Relaxed structures: V4C3

In V4C3, every V atom was replaced by Ti, Mo or W. Each began in the structure of V4C3, and the atoms and the lattice relaxed within its symmetry.

V4C3 (Cmmm), relaxed in SCAN+rVV10 (VASP):
{"group": "Cmmm", "cell": {"a": 5.755, "b": 8.2, "c": 2.904}, "sites": [["C", "2c", 0, 0.5, 0.5], ["C", "4e", 0.25, 0.25, 0], ["V", "4g", 0.2419, 0.5, 0], ["V", "4j", 0, 0.2565, 0.5]]}

V4C3 (Cmmm), relaxed in r2SCAN+SOC (our DFT code):
{"group": "Cmmm", "cell": {"a": 5.755, "b": 8.239, "c": 2.911}, "sites": [["C", "2c", 0, 0.5, 0.5], ["C", "4e", 0.25, 0.25, 0], ["V", "4g", 0.2419, 0.5, 0], ["V", "4j", 0, 0.2579, 0.5]]}

Ti4C3 (Cmmm), relaxed in r2SCAN (our DFT code):
{"group": "Cmmm", "cell": {"a": 6.119, "b": 8.601, "c": 3.061}, "sites": [["C", "2c", 0, 0.5, 0.5], ["C", "4e", 0.25, 0.25, 0], ["Ti", "4g", 0.2372, 0.5, 0], ["Ti", "4j", 0, 0.2563, 0.5]]}

Ti4C3 (Cmmm), relaxed in PBEsol (our DFT code):
{"group": "Cmmm", "cell": {"a": 6.063, "b": 8.546, "c": 3.037}, "sites": [["C", "2c", 0, 0.5, 0.5], ["C", "4e", 0.25, 0.25, 0], ["Ti", "4g", 0.2382, 0.5, 0], ["Ti", "4j", 0, 0.2563, 0.5]]}

Ti4C3 (Cmmm), relaxed in SCAN+rVV10 (VASP):
{"group": "Cmmm", "cell": {"a": 6.11, "b": 8.58, "c": 3.055}, "sites": [["C", "2c", 0, 0.5, 0.5], ["C", "4e", 0.25, 0.25, 0], ["Ti", "4g", 0.2374, 0.5, 0], ["Ti", "4j", 0, 0.2554, 0.5]]}

Ti4C3 (Cmmm), relaxed in r2SCAN+SOC (our DFT code):
{"group": "Cmmm", "cell": {"a": 6.119, "b": 8.6, "c": 3.061}, "sites": [["C", "2c", 0, 0.5, 0.5], ["C", "4e", 0.25, 0.25, 0], ["Ti", "4g", 0.2372, 0.5, 0], ["Ti", "4j", 0, 0.2563, 0.5]]}

Mo4C3 (Cmmm), relaxed in PBEsol (our DFT code):
{"group": "Cmmm", "cell": {"a": 6.02, "b": 8.477, "c": 3.007}, "sites": [["C", "2c", 0, 0.5, 0.5], ["C", "4e", 0.25, 0.25, 0], ["Mo", "4g", 0.2397, 0, 0], ["Mo", "4j", 0, 0.2401, 0.5]]}

Mo4C3 (Cmmm), relaxed in SCAN+rVV10 (VASP):
{"group": "Cmmm", "cell": {"a": 6.028, "b": 8.549, "c": 3.009}, "sites": [["C", "2c", 0, 0.5, 0.5], ["C", "4e", 0.25, 0.25, 0], ["Mo", "4g", 0.2395, 0, 0], ["Mo", "4j", 0, 0.2335, 0.5]]}

Mo4C3 (Cmmm), relaxed in r2SCAN+SOC (our DFT code):
{"group": "Cmmm", "cell": {"a": 6.046, "b": 8.561, "c": 3.018}, "sites": [["C", "2c", 0, 0.5, 0.5], ["C", "4e", 0.25, 0.25, 0], ["Mo", "4g", 0.2399, 0, 0], ["Mo", "4j", 0, 0.2348, 0.5]]}

W4C3 (Cmmm), relaxed in PBEsol (our DFT code):
{"group": "Cmmm", "cell": {"a": 6.036, "b": 8.554, "c": 3.004}, "sites": [["C", "2c", 0, 0.5, 0.5], ["C", "4e", 0.25, 0.25, 0], ["W", "4g", 0.2383, 0, 0], ["W", "4j", 0, 0.2301, 0.5]]}

W4C3 (Cmmm), relaxed in SCAN+rVV10 (VASP):
{"group": "Cmmm", "cell": {"a": 6.026, "b": 8.6, "c": 2.995}, "sites": [["C", "2c", 0, 0.5, 0.5], ["C", "4e", 0.25, 0.25, 0], ["W", "4g", 0.2365, 0, 0], ["W", "4j", 0, 0.2257, 0.5]]}

W4C3 (Cmmm), relaxed in r2SCAN+SOC (our DFT code):
{"group": "Cmmm", "cell": {"a": 6.051, "b": 8.645, "c": 3.004}, "sites": [["C", "2c", 0, 0.5, 0.5], ["C", "4e", 0.25, 0.25, 0], ["W", "4g", 0.2378, 0, 0], ["W", "4j", 0, 0.2258, 0.5]]}

W4C3 (Cmmm), held on the lattice of V4C3, relaxed in r2SCAN (our DFT code):
{"group": "Cmmm", "cell": {"a": 5.756, "b": 8.238, "c": 2.911}, "sites": [["C", "2c", 0, 0.5, 0.5], ["C", "4e", 0.25, 0.25, 0], ["W", "4g", 0.236, 0, 0], ["W", "4j", 0, 0.23, 0.5]]}

W4C3 (Cmmm), held on the lattice of V4C3, relaxed in PBEsol (our DFT code):
{"group": "Cmmm", "cell": {"a": 5.716, "b": 8.194, "c": 2.893}, "sites": [["C", "2c", 0, 0.5, 0.5], ["C", "4e", 0.25, 0.25, 0], ["W", "4g", 0.2359, 0, 0], ["W", "4j", 0, 0.2327, 0.5]]}

W4C3 (Cmmm), held on the lattice of V4C3, relaxed in SCAN+rVV10 (VASP):
{"group": "Cmmm", "cell": {"a": 5.753, "b": 8.201, "c": 2.905}, "sites": [["C", "2c", 0, 0.5, 0.5], ["C", "4e", 0.25, 0.25, 0], ["W", "4g", 0.235, 0, 0], ["W", "4j", 0, 0.2298, 0.5]]}

W4C3 (Cmmm), held on the lattice of V4C3, relaxed in r2SCAN+SOC (our DFT code):
{"group": "Cmmm", "cell": {"a": 5.755, "b": 8.239, "c": 2.911}, "sites": [["C", "2c", 0, 0.5, 0.5], ["C", "4e", 0.25, 0.25, 0], ["W", "4g", 0.2359, 0, 0], ["W", "4j", 0, 0.2299, 0.5]]}
